Relaxed structures: MgCdZnO3

In MgCdZnO3, one Mg atom in 4 was replaced by Li or La. All runs used one cell of 24 atoms, in which the atoms and the lattice relaxed.

Li substituting for Mg in MgCdZnO3 (P3m1), 1 in 4, spin-polarized, relaxed in PBE (VASP):
{"group": "P3m1", "cell": {"a": 6.721, "c": 8.413}, "sites": [["Cd", "1b", "1/3", "2/3", 0.0071], ["Cd", "3d", 0.3302, 0.1651, 0.0057], ["Li", "1a", 0, 0, 0.6527], ["Mg", "3d", 0.0009, 0.5005, 0.6523], ["O", "1a", 0, 0, 0.8878], ["O", "1b", "1/3", "2/3", 0.2683], ["O", "1c", "2/3", "1/3", 0.583], ["O", "3d", 0.1713, 0.3426, 0.5819], ["O", "3d", 0.3333, 0.1667, 0.2694], ["O", "3d", 0.5005, 0.001, 0.8891], ["Zn", "1c", "2/3", "1/3", 0.3482], ["Zn", "3d", 0.1661, 0.3321, 0.3525]]}

La substituting for Mg in MgCdZnO3 (P3m1), 1 in 4, relaxed in PBE (VASP):
{"group": "P3m1", "cell": {"a": 6.868, "c": 8.522}, "sites": [["Cd", "1b", "1/3", "2/3", 0.9913], ["Cd", "3d", 0.355, 0.1775, 0.018], ["La", "1a", 0, 0, 0.6714], ["Mg", "3d", 0.5003, 0.0006, 0.6487], ["O", "1a", 0, 0, 0.9355], ["O", "1b", "1/3", "2/3", 0.2586], ["O", "1c", "2/3", "1/3", 0.5848], ["O", "3d", 0.1794, 0.3588, 0.5749], ["O", "3d", 0.3337, 0.1668, 0.2818], ["O", "3d", 0.5019, 0.0037, 0.88], ["Zn", "1c", "2/3", "1/3", 0.3479], ["Zn", "3d", 0.1705, 0.3411, 0.3335]]}
